Trigonal Y2PbZrO6 from first principles

This crystal was built from Sc2PbZrO6 (R32; itself made from LaAlO3 by substitution) by replacing Sc by Y.

How was it computed?
PBEsol: plane-wave DFT (VASP), gave the structure
MACE-MPA-0: machine-learned potential, relaxed for itself
LAK: meta-GGA DFT (VASP), at the PBEsol geometry

Computing times, on virtual CPUs of a shared server
Method | k-points | One run
PBEsol (VASP) | 5×5×5 | 2.4 min on 1 CPU
LAK (VASP) | 5×5×5 | 7.1 min on 1 CPU
MACE-MPA-0 | n/a | under 1 s on 1 CPU
One run is the wall time to compute the 10-atom cell from scratch, at fixed geometry with those k-points, plus any analysis of its bands, orbitals and charges, which differs between methods.

A machine-learned potential finds that this structure, once disturbed, distorts and gains at least 169 meV per atom. Spin-orbit coupling is left out of the properties listed below, though the crystal holds Pb.

Where are the atoms?
The crystal is trigonal (R32). Its primitive cell in POSCAR format:
Y2PbZrO6
1.0
2.9591 1.7085 4.8448
-2.9591 1.7085 4.8448
0 -3.4169 4.8448
O Y Zr Pb
6 2 1 1
Direct
0.5977 0 0.4023
0 0.4023 0.5977
0.4023 0.5977 0
0.8329 0.5 0.1671
0.1671 0.8329 0.5
0.5 0.1671 0.8329
0.7498 0.7498 0.7498
0.2502 0.2502 0.2502
0.5 0.5 0.5
0 0 0

Y has 6 O at 2.17 to 2.32 Å; Zr has 3 O at 1.97 Å; Pb has 3 O at 2.38 Å.

What does the calculation predict?
Property | Method and value
Band gap (eV) | PBEsol gives 1.93, LAK gives 2.40
Formation energy (eV/atom) | PBEsol gives −2.866, MACE-MPA-0 gives −2.887
Volume per atom (Å³) | PBEsol gives 14.70, MACE-MPA-0 gives 15.26
Harmonic-mean electron mass (m_e) | PBEsol gives 0.942
Harmonic-mean hole mass (m_e) | PBEsol gives 2.89

In PBEsol the gap is direct; the valence edge is mainly O p.

What is known of its stability?
At 0 K, MACE-MPA-0 finds it unstable, with imaginary vibration at the zone centre (down to 260i cm⁻¹).